Relaxed structures: In5Al2As7

In In5Al2As7, one Al atom in 4 (site 2 of 2) was replaced by Fe, Cd or Hg. All runs used one cell of 28 atoms, in which the atoms and the lattice relaxed.

In5Al2As7 (P1), relaxed in r2SCAN (our DFT code):
28
Lattice="7.0086 2.1149 -0.0008 0.0015 8.4545 0.0006 -1.2767 -4.2266 12.6178" pbc="T T T"
In 6.344 4.228 1.297
In 6.345 8.455 1.298
As 3.78 4.229 1.97
As 3.78 8.456 1.97
Al 3.201 2.115 3.172
Al 3.202 6.342 3.173
As 0.769 2.114 3.516
As 0.77 6.341 3.516
In 0.018 0 4.887
In 0.019 4.227 4.887
As 4.423 2.115 5.31
As 4.424 6.342 5.31
In 3.818 0.001 6.764
In 3.819 4.228 6.764
As 1.227 0.001 7.216
As 1.228 4.228 7.216
In 0.599 -2.113 8.63
In 0.599 2.114 8.63
As 5.012 0.002 9.135
As 5.012 4.229 9.135
Al 4.448 2.115 10.35
Al 4.449 6.342 10.351
As 2.041 -2.112 10.84
As 2.042 2.115 10.84
In 1.311 0.001 12.223
In 1.312 4.228 12.223
As 5.685 2.115 12.474
As 5.686 6.342 12.474

In5Al2As7 (P1), relaxed in PBEsol (our DFT code):
28
Lattice="6.9879 2.1117 0.0018 0.0026 8.438 0.0012 -1.2691 -4.2177 12.5697" pbc="T T T"
In 6.326 4.22 1.293
In 6.327 8.439 1.294
As 3.771 4.221 1.962
As 3.772 8.44 1.963
Al 3.193 2.111 3.161
Al 3.195 6.33 3.161
As 0.763 2.11 3.504
As 0.764 6.329 3.504
In 0.02 0 4.868
In 0.021 4.219 4.869
As 4.414 2.112 5.297
As 4.415 6.331 5.297
In 3.809 0.002 6.74
In 3.811 4.221 6.74
As 1.228 0.002 7.19
As 1.229 4.221 7.19
In 0.6 -2.108 8.597
In 0.602 2.111 8.598
As 5.001 0.003 9.099
As 5.002 4.222 9.1
Al 4.439 2.112 10.31
Al 4.441 6.331 10.311
As 2.034 -2.107 10.801
As 2.035 2.112 10.802
In 1.311 0.002 12.178
In 1.312 4.221 12.179
As 5.675 2.112 12.432
As 5.676 6.331 12.433

In5Al2As7 (P1), relaxed in SG4 (VASP):
28
Lattice="6.9815 2.1096 0.002 0.0026 8.4301 0.0011 -1.2675 -4.2138 12.5575" pbc="T T T"
In 6.318 4.217 1.288
In 6.32 8.432 1.288
As 3.768 4.217 1.967
As 3.77 8.432 1.967
Al 3.192 2.109 3.16
Al 3.193 6.324 3.16
As 0.764 2.108 3.495
As 0.765 6.323 3.496
In 0.021 0.001 4.86
In 0.022 4.216 4.861
As 4.411 2.108 5.291
As 4.412 6.323 5.292
In 3.804 0 6.733
In 3.805 4.215 6.734
As 1.224 0.002 7.183
As 1.225 4.217 7.184
In 0.599 -2.105 8.593
In 0.6 2.11 8.593
As 4.994 0.003 9.092
As 4.995 4.218 9.092
Al 4.436 2.11 10.298
Al 4.437 6.325 10.299
As 2.035 -2.105 10.794
As 2.036 2.11 10.794
In 1.313 0.003 12.171
In 1.314 4.218 12.171
As 5.671 2.111 12.415
As 5.672 6.326 12.416

In5Al2As7 (started in P1), relaxed in HSE06 (our DFT code):
{"group": "Cm", "cell": {"a": 14.02, "b": 4.227, "c": 12.691, "beta": 95.8}, "sites": [["Al", "2a", 0.2512, 0.5, 0.2515], ["Al", "2a", 0.392, 0.5, 0.8204], ["As", "2a", 0.0799, 0.5, 0.2789], ["As", "2a", 0.1397, 0, 0.5719], ["As", "2a", 0.2236, 0.5, 0.8591], ["As", "2a", 0.2838, 0, 0.1557], ["As", "2a", 0.3539, 0.5, 0.421], ["As", "2a", 0.4236, 0, 0.7237], ["As", "2a", 0.4956, 0.5, 0.9889], ["In", "2a", 0.0366, 0, 0.3874], ["In", "2a", 0.1051, 0.5, 0.6838], ["In", "2a", 0.1816, 0, 0.9686], ["In", "2a", 0.3211, 0, 0.5361], ["In", "2a", 0.462, 0, 0.103]]}

In5Al2As7 (P1), relaxed in r2SCAN0 (our DFT code):
28
Lattice="6.9669 2.0995 -0.0021 -0.0006 8.4 0.0003 -1.2703 -4.1995 12.5501" pbc="T T T"
In 6.307 4.199 1.292
In 6.307 8.399 1.292
As 3.757 4.2 1.951
As 3.757 8.4 1.951
Al 3.18 2.1 3.154
Al 3.18 6.3 3.154
As 0.757 2.1 3.501
As 0.757 6.3 3.501
In 0.017 0 4.864
In 0.017 4.2 4.864
As 4.397 2.1 5.284
As 4.397 6.3 5.284
In 3.795 0 6.727
In 3.795 4.2 6.727
As 1.221 0 7.177
As 1.221 4.2 7.177
In 0.597 -2.1 8.581
In 0.597 2.1 8.581
As 4.985 0 9.079
As 4.985 4.2 9.079
Al 4.42 2.1 10.294
Al 4.42 6.3 10.294
As 2.023 -2.099 10.781
As 2.022 2.101 10.781
In 1.299 0.001 12.155
In 1.299 4.201 12.155
As 5.649 2.1 12.411
As 5.649 6.3 12.411

Fe substituting for Al (site 2 of 2) in In5Al2As7 (P1), 1 in 4, spin-polarized, relaxed in r2SCAN (our DFT code):
28
Lattice="6.999 2.118 0.0006 0.002 8.4653 0 -1.2725 -4.233 12.5978" pbc="T T T"
In 6.327 4.23 1.297
In 6.327 8.469 1.307
As 3.766 4.246 1.987
As 3.766 8.46 1.989
Fe 3.211 6.35 3.142
Al 3.198 2.121 3.154
As 0.766 2.117 3.511
As 0.81 6.345 3.503
In 0.02 -0.008 4.871
In 0.01 4.237 4.874
As 4.415 2.115 5.298
As 4.396 6.352 5.271
In 3.819 4.237 6.747
In 3.816 -0.003 6.753
As 1.227 0 7.203
As 1.228 4.234 7.203
In 0.602 -2.115 8.616
In 0.603 2.116 8.616
As 5.008 0.001 9.126
As 5.007 4.234 9.122
Al 4.444 2.118 10.339
Al 4.449 6.349 10.337
As 2.042 -2.114 10.827
As 2.04 2.115 10.83
In 1.313 -0.001 12.215
In 1.321 4.234 12.212
As 5.676 2.119 12.464
As 5.685 6.347 12.459

Fe substituting for Al (site 2 of 2) in In5Al2As7 (P1), 1 in 4, spin-polarized, relaxed in PBEsol (our DFT code):
28
Lattice="6.947 2.1069 0.0075 -0.0033 8.4388 0.0015 -1.2488 -4.2167 12.5463" pbc="T T T"
In 6.259 4.215 1.3
In 6.268 8.431 1.328
As 3.712 4.263 2.01
As 3.706 8.383 2.028
Al 3.181 2.111 3.129
Fe 3.188 6.32 3.123
As 0.75 2.115 3.496
As 0.852 6.323 3.476
In 0.034 -0.015 4.844
In 0.003 4.237 4.851
As 4.325 6.346 5.198
As 4.391 2.106 5.279
In 3.807 -0.012 6.727
In 3.819 4.242 6.707
As 1.229 0.001 7.174
As 1.232 4.226 7.165
In 0.616 -2.11 8.583
In 0.621 2.116 8.582
As 4.983 0 9.093
As 4.982 4.224 9.081
Al 4.424 2.115 10.297
Al 4.428 6.328 10.302
As 2.032 -2.113 10.795
As 2.027 2.108 10.799
In 1.32 -0.005 12.184
In 1.326 4.219 12.189
As 5.641 2.112 12.428
As 5.643 6.319 12.434

Fe substituting for Al (site 2 of 2) in In5Al2As7 (P1), 1 in 4, spin-polarized, relaxed in r2SCAN0 (our DFT code):
28
Lattice="6.9627 2.1052 0.0003 -0.0004 8.422 -0.0006 -1.265 -4.2119 12.5342" pbc="T T T"
In 6.303 4.208 1.292
In 6.3 8.427 1.294
As 3.753 4.203 1.958
As 3.751 8.434 1.957
Al 3.181 2.107 3.144
Fe 3.191 6.317 3.124
As 0.757 2.104 3.498
As 0.77 6.315 3.498
In 0.018 0 4.856
In 0.015 4.208 4.855
As 4.394 2.103 5.278
As 4.385 6.314 5.273
In 3.796 0 6.72
In 3.795 4.207 6.719
As 1.223 -0.001 7.169
As 1.22 4.209 7.169
In 0.6 -2.106 8.566
In 0.6 2.103 8.572
As 4.986 -0.001 9.074
As 4.984 4.208 9.073
Al 4.421 2.104 10.286
Al 4.423 6.315 10.282
As 2.025 -2.103 10.765
As 2.024 2.104 10.773
In 1.302 -0.002 12.143
In 1.308 4.215 12.138
As 5.647 2.106 12.405
As 5.654 6.316 12.397

Cd substituting for Al (site 2 of 2) in In5Al2As7 (P1), 1 in 4, relaxed in r2SCAN (our DFT code):
28
Lattice="7.024 2.1144 -0.0104 -0.0095 8.4894 -0.003 -1.2901 -4.2477 12.7198" pbc="T T T"
In 6.369 4.199 1.289
In 6.33 8.508 1.283
As 3.815 4.138 1.903
As 3.767 8.573 1.891
Al 3.203 2.117 3.156
Cd 3.208 6.354 3.174
As 0.752 2.125 3.546
As 0.605 6.367 3.571
In -0.043 0.015 4.926
In -0.017 4.234 4.95
As 4.376 2.131 5.356
As 4.438 6.348 5.486
In 3.831 0.006 6.847
In 3.834 4.23 6.878
As 1.217 0.017 7.245
As 1.225 4.23 7.276
In 0.59 -2.113 8.649
In 0.602 2.115 8.713
As 5.031 0.013 9.22
As 5.031 4.216 9.246
Al 4.461 6.367 10.414
Al 4.464 2.107 10.471
As 2.046 -2.116 10.842
As 2.045 2.103 10.931
In 1.309 -0.041 12.302
In 1.326 4.274 12.26
As 5.719 6.349 12.532
As 5.692 2.107 12.6

Cd substituting for Al (site 2 of 2) in In5Al2As7 (P1), 1 in 4, relaxed in PBEsol (our DFT code):
28
Lattice="7.0035 2.1085 -0.0127 -0.0088 8.463 -0.0074 -1.2891 -4.2413 12.6654" pbc="T T T"
In 6.351 4.186 1.28
In 6.311 8.485 1.276
As 3.806 4.138 1.898
As 3.76 8.533 1.883
Al 3.193 2.11 3.138
Cd 3.192 6.336 3.153
As 0.745 2.116 3.531
As 0.616 6.343 3.552
In -0.048 0.01 4.901
In -0.026 4.221 4.924
As 4.363 2.121 5.335
As 4.417 6.322 5.446
In 3.817 0 6.812
In 3.818 4.214 6.843
As 1.213 0.013 7.21
As 1.219 4.211 7.24
In 0.587 -2.11 8.609
In 0.598 2.104 8.674
As 5.017 0.008 9.172
As 5.016 4.198 9.199
Al 4.45 2.095 10.421
Al 4.449 6.344 10.361
As 2.035 -2.113 10.796
As 2.033 2.09 10.884
In 1.324 4.256 12.204
In 1.302 -0.046 12.251
As 5.677 2.095 12.549
As 5.707 6.322 12.476

Cd substituting for Al (site 2 of 2) in In5Al2As7 (P1), 1 in 4, relaxed in HSE06 (our DFT code):
28
Lattice="7.0352 2.1154 -0.004 -0.0098 8.4941 -0.0096 -1.2775 -4.26 12.7123" pbc="T T T"
In 6.38 4.204 1.298
In 6.334 8.514 1.289
As 3.823 4.139 1.898
As 3.772 8.576 1.879
Al 3.211 2.118 3.155
Cd 3.213 6.36 3.175
As 0.755 2.122 3.546
As 0.609 6.363 3.562
In -0.036 0.009 4.921
In -0.01 4.235 4.95
As 4.394 2.124 5.356
As 4.46 6.343 5.483
In 3.844 -0.001 6.843
In 3.85 4.226 6.873
As 1.23 0.007 7.239
As 1.244 4.225 7.271
In 0.602 -2.12 8.645
In 0.615 2.109 8.702
As 5.052 0.004 9.214
As 5.055 4.211 9.238
Al 4.478 6.365 10.409
Al 4.482 2.102 10.468
As 2.058 -2.125 10.84
As 2.056 2.095 10.921
In 1.336 4.268 12.246
In 1.321 -0.046 12.294
As 5.741 6.342 12.529
As 5.716 2.098 12.6

Hg substituting for Al (site 2 of 2) in In5Al2As7 (P1), 1 in 4, relaxed in r2SCAN (our DFT code):
28
Lattice="7.0226 2.1137 -0.0078 -0.0101 8.4882 0.0005 -1.2867 -4.2419 12.7258" pbc="T T T"
In 6.37 4.2 1.292
In 6.336 8.501 1.286
As 3.811 4.129 1.899
As 3.765 8.577 1.894
Al 3.196 2.117 3.177
Hg 3.222 6.351 3.176
As 0.748 2.127 3.549
As 0.606 6.372 3.575
In -0.039 0.021 4.934
In -0.009 4.235 4.953
As 4.379 2.133 5.366
As 4.439 6.353 5.493
In 3.828 0.01 6.857
In 3.834 4.231 6.887
As 1.217 0.021 7.253
As 1.226 4.235 7.281
In 0.591 -2.11 8.654
In 0.605 2.119 8.72
As 5.031 0.016 9.229
As 5.032 4.22 9.255
Al 4.462 6.369 10.425
Al 4.465 2.11 10.478
As 2.047 -2.112 10.847
As 2.046 2.108 10.938
In 1.308 -0.036 12.303
In 1.325 4.275 12.265
As 5.717 6.352 12.545
As 5.691 2.11 12.607

Hg substituting for Al (site 2 of 2) in In5Al2As7 (P1), 1 in 4, relaxed in PBEsol (our DFT code):
28
Lattice="7.0002 2.1069 -0.01 -0.0091 8.458 -0.0008 -1.2864 -4.2289 12.6792" pbc="T T T"
In 6.35 4.184 1.283
In 6.315 8.474 1.282
As 3.801 4.129 1.896
As 3.756 8.533 1.889
Al 3.186 2.109 3.162
Hg 3.202 6.329 3.161
As 0.74 2.119 3.535
As 0.614 6.348 3.561
In -0.045 0.018 4.914
In -0.017 4.221 4.934
As 4.363 2.125 5.349
As 4.416 6.328 5.459
In 3.814 0.007 6.828
In 3.819 4.217 6.86
As 1.212 0.021 7.223
As 1.219 4.217 7.251
In 0.587 -2.103 8.619
In 0.601 2.111 8.687
As 5.015 0.015 9.188
As 5.016 4.204 9.216
Al 4.45 2.101 10.437
Al 4.448 6.346 10.382
As 2.035 -2.105 10.807
As 2.034 2.098 10.899
In 1.322 4.26 12.22
In 1.302 -0.038 12.26
As 5.702 6.327 12.499
As 5.675 2.102 12.565

Hg substituting for Al (site 2 of 2) in In5Al2As7 (P1), 1 in 4, relaxed in SG4 (VASP):
28
Lattice="6.9911 2.1048 -0.0083 -0.0104 8.4539 0.0009 -1.2817 -4.224 12.6714" pbc="T T T"
In 6.341 4.176 1.28
In 6.303 8.469 1.279
As 3.795 4.12 1.897
As 3.746 8.527 1.895
Al 3.183 2.105 3.161
Hg 3.201 6.318 3.168
As 0.74 2.119 3.529
As 0.609 6.348 3.557
In -0.046 0.022 4.908
In -0.014 4.219 4.929
As 4.354 2.127 5.347
As 4.412 6.328 5.466
In 3.811 0.011 6.829
In 3.818 4.215 6.863
As 1.21 0.027 7.217
As 1.218 4.218 7.247
In 0.587 -2.097 8.611
In 0.603 2.114 8.687
As 5.009 0.018 9.188
As 5.01 4.202 9.218
Al 4.446 2.101 10.435
Al 4.444 6.345 10.376
As 2.036 -2.1 10.796
As 2.035 2.098 10.898
In 1.327 4.264 12.214
In 1.303 -0.04 12.254
As 5.698 6.324 12.489
As 5.669 2.102 12.559

Hg substituting for Al (site 2 of 2) in In5Al2As7 (P1), 1 in 4, relaxed in HSE06 (our DFT code):
28
Lattice="7.0365 2.1121 -0.0073 -0.0107 8.4838 -0.0109 -1.2828 -4.2566 12.7259" pbc="T T T"
In 6.383 4.2 1.295
In 6.342 8.5 1.283
As 3.823 4.129 1.895
As 3.774 8.568 1.875
Al 3.202 2.114 3.176
Hg 3.217 6.355 3.173
As 0.75 2.118 3.549
As 0.613 6.356 3.562
In -0.036 0.01 4.931
In -0.008 4.229 4.954
As 4.396 2.118 5.363
As 4.457 6.334 5.479
In 3.836 -0.003 6.85
In 3.844 4.219 6.879
As 1.225 0.005 7.248
As 1.238 4.22 7.277
In 0.598 -2.119 8.656
In 0.61 2.106 8.71
As 5.049 0.001 9.219
As 5.051 4.205 9.244
Al 4.473 6.355 10.416
Al 4.478 2.097 10.473
As 2.054 -2.125 10.851
As 2.052 2.091 10.929
In 1.314 -0.046 12.302
In 1.328 4.259 12.253
As 5.734 6.332 12.537
As 5.711 2.092 12.606
